NaLaAu4O8 (I-4)

NaLaAu4O8 was built from RbLaAu4O8 (I-4; itself made from BaAu2O4 by substitution) by replacing Rb by Na.

We optimised the atoms and lattice with plane-wave PBEsol in VASP, keeping the symmetry. We then ran the hybrid HSE06@PBE (GPAW) on the result. For comparison we relaxed it with the machine-learned potential MACE-MPA-0+D3(BJ).

Computing times, on virtual CPUs of a shared server
Method | k-points | One run
PBEsol (VASP) | 5×5×5 | not given
HSE06@PBE (GPAW) | 3×3×3 | 6.8 min on 4 CPUs
MACE-MPA-0+D3(BJ) | n/a | under 1 s on 1 CPU
One run is the wall time to compute the 14-atom cell from scratch, at fixed geometry with those k-points, plus any analysis of its bands, orbitals and charges, which differs between methods.

The crystal is tetragonal (I-4). Its primitive cell in fractional coordinates:
a, b, c = 6.641, 6.641, 6.641 Å; α, β, γ = 125.45°, 125.45°, 80.79°
O 0.5816 0.957 0.943
O 0.6966 0.2586 0.8554
O 0.4032 0.8412 0.1446
O 0.014 0.6386 0.057
O 0.1588 0.3034 0.5621
O 0.043 0.986 0.6246
O 0.7413 0.5968 0.4379
O 0.3614 0.4184 0.3754
Na 0 0 0
La 0.75 0.25 0.5
Au 0.3808 0.6269 0.2562
Au 0.8753 0.6192 0.2461
Au 0.3707 0.1247 0.7438
Au 0.3731 0.6293 0.7539

Band gap (eV): PBEsol gives 1.55, HSE06@PBE gives 3.23
Formation energy (eV/atom): PBEsol gives −1.096, MACE-MPA-0+D3(BJ) gives −1.123
Volume per atom (Å³): PBEsol gives 13.39, MACE-MPA-0+D3(BJ) gives 13.74
Bulk modulus (GPa): MACE-MPA-0+D3(BJ) gives 82

In PBEsol the gap is indirect; the valence edge is mainly O p and Au d; the conduction edge is mainly Au d and O p.

At 0 K, MACE-MPA-0+D3(BJ) finds no imaginary vibration at the zone centre.